Orthorhombic Cs2Rb2AuBr3 from first principles

Cs2Rb2AuBr3 was built from Cs4AuBr3 (Cmmm) by replacing 50% of the Cs by Rb in an ordered pattern.

Method
Our DFT code relaxed the cell in r2SCAN, with our DFT code's soft PAW datasets, plane waves to 500 eV, Gaussian smearing of 0.02 eV. That geometry also served for the hybrid HSE06 (Quantum ESPRESSO) and the hybrid DD-PBE0+SOC (our DFT code). A copy was also relaxed with PBEsol (our DFT code).

Computing times, on virtual CPUs of a shared AMD EPYC server
Method | k-points | One run
r2SCAN (our DFT code) | 3×3×6 | 62 s on 1 CPU
PBEsol (our DFT code) | 3×3×6 | 34 s on 1 CPU
r2SCAN+D4 (our DFT code) | 3×3×6 | 35 s on 1 CPU
HSE06 (Quantum ESPRESSO) | 2×2×3 | not given
DD-PBE0+SOC (our DFT code) | 2×2×3 | 4.8 min on 2 CPUs
One run is the wall time to compute the 8-atom cell from scratch, at fixed geometry with those k-points, plus any analysis of its bands, orbitals and charges, which differs between methods. One run of DD-PBE0+SOC (our DFT code) leaves out the run for its permittivity.

The HSE06 k-mesh misses a band edge, which was reached by a step of 0.11 eV along the r2SCAN bands. The formation energy's elemental references include the Br2 molecule. DD-PBE0 is a dielectric-dependent global hybrid on PBE, whose share of exact exchange is 1/ε∞. By the cell's electronic permittivity in r2SCAN, 1/ε∞ is 37.3%.

Structure
Orthorhombic, Cmmm (No. 65), with a = 10.085 Å, b = 14.330 Å, c = 5.030 Å
Br 2d (0, 0, 1/2), 4e (1/4, 1/4, 0)
Cs 4g (0.2515, 0, 0)
Rb 4j (0, 0.2479, 1/2)
Au 2c (0, 1/2, 1/2)

Stability
At 0 K, r2SCAN finds a vibration that is very soft or unstable. Its r2SCAN energy of mixing from Cs4AuBr3 and Rb4AuBr3 in the Cmmm structure is +9 meV/atom.

Properties
Property | Method and value
Band gap (eV) | r2SCAN gives 3.70, HSE06 gives 4.00, PBEsol gives 3.35, DD-PBE0+SOC gives 5.18
Formation energy (eV/atom) | r2SCAN gives −1.634, PBEsol gives −1.423
Volume per atom (Å³) | r2SCAN gives 45.43, PBEsol gives 43.37
Bulk modulus (GPa) | PBEsol gives 12
Harmonic-mean hole mass (m_e) | PBEsol gives 1.70
Mean electronic permittivity | r2SCAN gives 2.68, PBEsol gives 2.90
Shear modulus (GPa) | PBEsol gives 6

In r2SCAN the gap is indirect; the valence edge is mainly Au s. BEEF-vdW in the program VASP disagrees on the volume per atom, giving 49.15 Å³.